Relaxed structures: RhZn2Ga

One point defect at a time was put into RhZn2Ga: Zn-on-Ga antisite; Rh-on-Ga antisite; C interstitial. The perfect cell has 32 atoms. Its lattice was held, and the atoms relaxed.

A neutral Zn-on-Ga antisite in RhZn2Ga (P63/mmc), 32-atom cell, relaxed in r2SCAN:
{"group": "P-6m2", "cell": {"a": 8.368, "c": 7.972}, "sites": [["Ga", "1f", "2/3", "1/3", 0.5], ["Ga", "3j", 0.1677, 0.3353, 0], ["Ga", "3k", 0.1668, 0.3336, 0.5], ["Rh", "1b", 0, 0, 0.5], ["Rh", "1c", "1/3", "2/3", 0], ["Rh", "3j", 0.3279, 0.164, 0], ["Rh", "3k", 0.5, 0.0001, 0.5], ["Zn", "1e", "2/3", "1/3", 0], ["Zn", "2g", 0, 0, 0.1753], ["Zn", "2h", "1/3", "2/3", 0.3248], ["Zn", "6n", 0.3338, 0.1669, 0.3256], ["Zn", "6n", 0.5022, 0.0044, 0.1727]]}

A neutral Zn-on-Ga antisite in RhZn2Ga (P63/mmc), 32-atom cell, relaxed in PBEsol:
{"group": "P-6m2", "cell": {"a": 8.345, "c": 7.912}, "sites": [["Ga", "1a", 0, 0, 0], ["Ga", "3j", 0.5001, 0.0002, 0], ["Ga", "3k", 0.5009, 0.0019, 0.5], ["Rh", "1c", "1/3", "2/3", 0], ["Rh", "1f", "2/3", "1/3", 0.5], ["Rh", "3j", 0.3333, 0.1667, 0], ["Rh", "3k", 0.1692, 0.3385, 0.5], ["Zn", "1b", 0, 0, 0.5], ["Zn", "2h", "1/3", "2/3", 0.3252], ["Zn", "2i", "2/3", "1/3", 0.175], ["Zn", "6n", 0.1666, 0.3331, 0.1742], ["Zn", "6n", 0.3286, 0.1643, 0.3275]]}

A neutral Rh-on-Ga antisite in RhZn2Ga (P63/mmc), 32-atom cell, relaxed in r2SCAN:
{"group": "P3m1", "cell": {"a": 8.368, "c": 7.972}, "sites": [["Ga", "1b", "1/3", "2/3", 0.8143], ["Ga", "3d", 0.3263, 0.1631, 0.742], ["Ga", "3d", 0.3411, 0.1705, 0.2312], ["Rh", "1a", 0, 0, 0.2373], ["Rh", "1b", "1/3", "2/3", 0.4851], ["Rh", "1c", "2/3", "1/3", 0.7389], ["Rh", "3d", 0.0203, 0.5101, 0.2496], ["Rh", "3d", 0.1713, 0.3426, 0.739], ["Zn", "1a", 0, 0, 0.566], ["Zn", "1a", 0, 0, 0.9107], ["Zn", "1c", "2/3", "1/3", 0.0742], ["Zn", "1c", "2/3", "1/3", 0.4109], ["Zn", "3d", 0.1622, 0.3244, 0.4085], ["Zn", "3d", 0.1689, 0.3379, 0.0664], ["Zn", "3d", 0.5035, 0.007, 0.575], ["Zn", "3d", 0.507, 0.014, 0.9238]]}

A neutral Rh-on-Ga antisite in RhZn2Ga (P63/mmc), 32-atom cell, relaxed in PBEsol:
{"group": "P3m1", "cell": {"a": 8.345, "c": 7.912}, "sites": [["Ga", "1c", "2/3", "1/3", 0.178], ["Ga", "3d", 0.1624, 0.3247, 0.7687], ["Ga", "3d", 0.1705, 0.341, 0.2579], ["Rh", "1a", 0, 0, 0.2606], ["Rh", "1b", "1/3", "2/3", 0.7633], ["Rh", "1c", "2/3", "1/3", 0.5139], ["Rh", "3d", 0.3572, 0.1786, 0.7505], ["Rh", "3d", 0.5057, 0.0113, 0.2624], ["Zn", "1a", 0, 0, 0.589], ["Zn", "1a", 0, 0, 0.9256], ["Zn", "1b", "1/3", "2/3", 0.0898], ["Zn", "1b", "1/3", "2/3", 0.4342], ["Zn", "3d", 0.0097, 0.5049, 0.5918], ["Zn", "3d", 0.3182, 0.1591, 0.0766], ["Zn", "3d", 0.3256, 0.1628, 0.4253], ["Zn", "3d", 0.5023, 0.0045, 0.934]]}

A neutral C interstitial in RhZn2Ga (P63/mmc), 32-atom cell, relaxed in r2SCAN:
{"group": "Amm2", "cell": {"a": 7.972, "b": 8.368, "c": 14.493}, "sites": [["C", "2a", 0, 0, 0.9467], ["Ga", "2a", 0, 0, 0.4998], ["Ga", "2b", 0.5, 0, 0.5087], ["Ga", "4c", 0.3125, 0, 0.0116], ["Ga", "4d", 0, 0.2216, 0.245], ["Ga", "4e", 0.5, 0.2364, 0.7527], ["Rh", "2a", 0, 0, 0.0835], ["Rh", "2a", 0, 0, 0.6727], ["Rh", "2b", 0.5, 0, 0.3334], ["Rh", "2b", 0.5, 0, 0.8643], ["Rh", "4d", 0, 0.2314, 0.9197], ["Rh", "4e", 0.5, 0.2269, 0.0827], ["Zn", "4c", 0.1693, 0, 0.3454], ["Zn", "4c", 0.1788, 0, 0.827], ["Zn", "4c", 0.3048, 0, 0.1865], ["Zn", "4c", 0.3291, 0, 0.6697], ["Zn", "8f", 0.1764, 0.2286, 0.5866], ["Zn", "8f", 0.3278, 0.2349, 0.416]]}

A neutral C interstitial in RhZn2Ga (P63/mmc), 32-atom cell, relaxed in PBEsol:
{"group": "Amm2", "cell": {"a": 7.912, "b": 8.345, "c": 14.455}, "sites": [["C", "2b", 0.5, 0, 0.5529], ["Ga", "2a", 0, 0, 0.9911], ["Ga", "2b", 0.5, 0, 0.9998], ["Ga", "4c", 0.1897, 0, 0.489], ["Ga", "4d", 0, 0.2362, 0.7475], ["Ga", "4e", 0.5, 0.2207, 0.2553], ["Rh", "2a", 0, 0, 0.1669], ["Rh", "2a", 0, 0, 0.635], ["Rh", "2b", 0.5, 0, 0.4159], ["Rh", "2b", 0.5, 0, 0.8268], ["Rh", "4d", 0, 0.225, 0.4178], ["Rh", "4e", 0.5, 0.2311, 0.5799], ["Zn", "4c", 0.1707, 0, 0.83], ["Zn", "4c", 0.1951, 0, 0.3138], ["Zn", "4c", 0.3216, 0, 0.6729], ["Zn", "4c", 0.3307, 0, 0.1542], ["Zn", "8f", 0.1719, 0.2348, 0.0841], ["Zn", "8f", 0.3234, 0.2277, 0.9137]]}
